Relaxed structures: MgRh2O4

In MgRh2O4, one Mg atom in 4 was replaced by Zn or Sb. All runs used one cell of 28 atoms, in which the atoms and the lattice relaxed.

MgRh2O4 (Fd-3m), relaxed in PBEsol (GPAW):
{"group": "Fd-3m", "origin": 2, "cell": {"a": 8.563}, "sites": [["Mg", "8a", 0.125, 0.125, 0.125], ["O", "32e", 0.0106, 0.0106, 0.7394], ["Rh", "16d", 0, 0, 0.5]]}

Zn substituting for Mg in MgRh2O4 (Fd-3m), 1 in 4, relaxed in PBEsol (GPAW):
{"group": "P-4m2", "cell": {"a": 6.048, "c": 8.554}, "sites": [["Mg", "1b", 0.5, 0.5, 0], ["Mg", "2g", 0, 0.5, 0.7486], ["O", "4j", 0, 0.2293, 0.8858], ["O", "4j", 0, 0.2704, 0.3652], ["O", "4k", 0.2289, 0.5, 0.136], ["O", "4k", 0.2717, 0.5, 0.6146], ["Rh", "4j", 0, 0.2496, 0.1253], ["Rh", "4k", 0.2501, 0.5, 0.3755], ["Zn", "1d", 0, 0, 0.5]]}

Sb substituting for Mg in MgRh2O4 (Fd-3m), 1 in 4, relaxed in PBEsol (GPAW):
{"group": "P-4m2", "cell": {"a": 6.121, "c": 8.684}, "sites": [["Mg", "1b", 0.5, 0.5, 0], ["Mg", "2g", 0, 0.5, 0.749], ["O", "4j", 0, 0.2265, 0.8845], ["O", "4j", 0, 0.2828, 0.3537], ["O", "4k", 0.2283, 0.5, 0.1328], ["O", "4k", 0.2704, 0.5, 0.6111], ["Rh", "4j", 0, 0.2515, 0.1209], ["Rh", "4k", 0.2531, 0.5, 0.3718], ["Sb", "1d", 0, 0, 0.5]]}
